Relaxed structures: Cu2NiAg

In Cu2NiAg, every Cu atom was replaced by In or Au. Each began in the structure of Cu2NiAg, and the atoms and the lattice relaxed within its symmetry.

Cu2NiAg (F-43m), relaxed in LDA (VASP):
{"group": "F-43m", "cell": {"a": 5.778}, "sites": [["Ag", "4a", 0, 0, 0], ["Cu", "4b", 0, 0, 0.5], ["Cu", "4c", 0.25, 0.25, 0.25], ["Ni", "4d", 0.25, 0.25, 0.75]]}

Cu2NiAg (F-43m), relaxed in PBEsol (SIESTA):
{"group": "F-43m", "cell": {"a": 5.849}, "sites": [["Ag", "4a", 0, 0, 0], ["Cu", "4b", 0, 0, 0.5], ["Cu", "4c", 0.25, 0.25, 0.25], ["Ni", "4d", 0.25, 0.25, 0.75]]}

In2NiAg (F-43m), unstable to distortion according to a learned potential, relaxed in r2SCAN (our DFT code):
{"group": "F-43m", "cell": {"a": 6.597}, "sites": [["Ag", "4a", 0, 0, 0], ["In", "4b", 0, 0, 0.5], ["In", "4c", 0.25, 0.25, 0.25], ["Ni", "4d", 0.25, 0.25, 0.75]]}

In2NiAg (F-43m), unstable to distortion according to a learned potential, relaxed in PBEsol (SIESTA):
{"group": "F-43m", "cell": {"a": 6.544}, "sites": [["Ag", "4a", 0, 0, 0], ["In", "4b", 0, 0, 0.5], ["In", "4c", 0.25, 0.25, 0.25], ["Ni", "4d", 0.25, 0.25, 0.75]]}

Au2NiAg (F-43m), unstable to distortion according to a learned potential, relaxed in LDA (VASP):
{"group": "F-43m", "cell": {"a": 6.213}, "sites": [["Ag", "4a", 0, 0, 0], ["Au", "4b", 0, 0, 0.5], ["Au", "4c", 0.25, 0.25, 0.25], ["Ni", "4d", 0.25, 0.25, 0.75]]}

Au2NiAg (F-43m), unstable to distortion according to a learned potential, relaxed in r2SCAN (our DFT code):
{"group": "F-43m", "cell": {"a": 6.325}, "sites": [["Ag", "4a", 0, 0, 0], ["Au", "4b", 0, 0, 0.5], ["Au", "4c", 0.25, 0.25, 0.25], ["Ni", "4d", 0.25, 0.25, 0.75]]}

Au2NiAg (F-43m), held on the lattice of Cu2NiAg, spin-polarized, relaxed in PBE (our DFT code):
{"group": "F-43m", "cell": {"a": 5.952}, "sites": [["Ag", "4a", 0, 0, 0], ["Au", "4b", 0, 0, 0.5], ["Au", "4c", 0.25, 0.25, 0.25], ["Ni", "4d", 0.25, 0.25, 0.75]]}

Au2NiAg (F-43m), held on the lattice of Cu2NiAg, spin-polarized, relaxed in r2SCAN (our DFT code):
{"group": "F-43m", "cell": {"a": 5.871}, "sites": [["Ag", "4a", 0, 0, 0], ["Au", "4b", 0, 0, 0.5], ["Au", "4c", 0.25, 0.25, 0.25], ["Ni", "4d", 0.25, 0.25, 0.75]]}

Au2NiAg (F-43m), held on the lattice of Cu2NiAg, spin-polarized, relaxed in PBEsol (SIESTA):
{"group": "F-43m", "cell": {"a": 5.847}, "sites": [["Ag", "4a", 0, 0, 0], ["Au", "4b", 0, 0, 0.5], ["Au", "4c", 0.25, 0.25, 0.25], ["Ni", "4d", 0.25, 0.25, 0.75]]}
